Relaxed structures: Nb2AsP

Biaxial strain was applied to Nb2AsP in the (001) plane. Positive strain is tensile. Indices refer to the conventional cell of the ordered crystal (Imm2). On the tetragonal axes of the simpler crystal in which P and As aren't told apart, (001) is of the type {001}. The atoms and the rest of the lattice relaxed, so that the only stress is the imposed one.

Nb2AsP (Imm2), relaxed in vdW-DF-C09 (SIESTA):
{"group": "Imm2", "cell": {"a": 3.377, "b": 3.422, "c": 11.497}, "sites": [["As", "2b", 0, 0.5, 0.6675], ["Nb", "2a", 0, 0, 0.495], ["Nb", "2b", 0, 0.5, 0.2543], ["P", "2a", 0, 0, 0.918]]}

Nb2AsP (Imm2), -0.8% biaxial strain in the (001) plane, relaxed in PBEsol (GPAW):
{"group": "Imm2", "cell": {"a": 3.328, "b": 3.375, "c": 11.538}, "sites": [["As", "2a", 0, 0, 0.6669], ["Nb", "2a", 0, 0, 0.2546], ["Nb", "2b", 0, 0.5, 0.4957], ["P", "2b", 0, 0.5, 0.9175]]}

Nb2AsP (Imm2), -0.8% biaxial strain in the (001) plane, relaxed in vdW-DF-C09 (SIESTA):
{"group": "Imm2", "cell": {"a": 3.35, "b": 3.395, "c": 11.592}, "sites": [["As", "2a", 0, 0, 0.6669], ["Nb", "2a", 0, 0, 0.2548], ["Nb", "2b", 0, 0.5, 0.4954], ["P", "2b", 0, 0.5, 0.9176]]}

Nb2AsP (Imm2), +0.8% biaxial strain in the (001) plane, relaxed in PBEsol (GPAW):
{"group": "Imm2", "cell": {"a": 3.382, "b": 3.429, "c": 11.357}, "sites": [["As", "2b", 0, 0.5, 0.6679], ["Nb", "2a", 0, 0, 0.495], ["Nb", "2b", 0, 0.5, 0.2537], ["P", "2a", 0, 0, 0.9182]]}

Nb2AsP (Imm2), +0.8% biaxial strain in the (001) plane, relaxed in vdW-DF-C09 (SIESTA):
{"group": "Imm2", "cell": {"a": 3.404, "b": 3.45, "c": 11.412}, "sites": [["As", "2a", 0, 0, 0.6679], ["Nb", "2a", 0, 0, 0.2539], ["Nb", "2b", 0, 0.5, 0.4947], ["P", "2b", 0, 0.5, 0.9183]]}

Nb2AsP (Imm2), +1.6% biaxial strain in the (001) plane, relaxed in PBEsol (GPAW):
{"group": "Imm2", "cell": {"a": 3.409, "b": 3.456, "c": 11.277}, "sites": [["As", "2a", 0, 0, 0.6683], ["Nb", "2a", 0, 0, 0.2533], ["Nb", "2b", 0, 0.5, 0.4947], ["P", "2b", 0, 0.5, 0.9185]]}

Nb2AsP (Imm2), +1.6% biaxial strain in the (001) plane, relaxed in vdW-DF-C09 (SIESTA):
{"group": "Imm2", "cell": {"a": 3.431, "b": 3.477, "c": 11.33}, "sites": [["As", "2a", 0, 0, 0.6683], ["Nb", "2a", 0, 0, 0.2535], ["Nb", "2b", 0, 0.5, 0.4943], ["P", "2b", 0, 0.5, 0.9186]]}

Nb2AsP (Imm2), +1.6% biaxial strain in the (001) plane, other dimensions held, relaxed in PBEsol (GPAW):
{"group": "Imm2", "cell": {"a": 3.409, "b": 3.456, "c": 11.444}, "sites": [["As", "2b", 0, 0.5, 0.6679], ["Nb", "2a", 0, 0, 0.495], ["Nb", "2b", 0, 0.5, 0.2539], ["P", "2a", 0, 0, 0.918]]}

Nb2AsP (Imm2), +1.6% biaxial strain in the (001) plane, other dimensions held, relaxed in vdW-DF-C09 (SIESTA):
{"group": "Imm2", "cell": {"a": 3.431, "b": 3.477, "c": 11.497}, "sites": [["As", "2b", 0, 0.5, 0.6679], ["Nb", "2a", 0, 0, 0.4946], ["Nb", "2b", 0, 0.5, 0.2541], ["P", "2a", 0, 0, 0.9181]]}
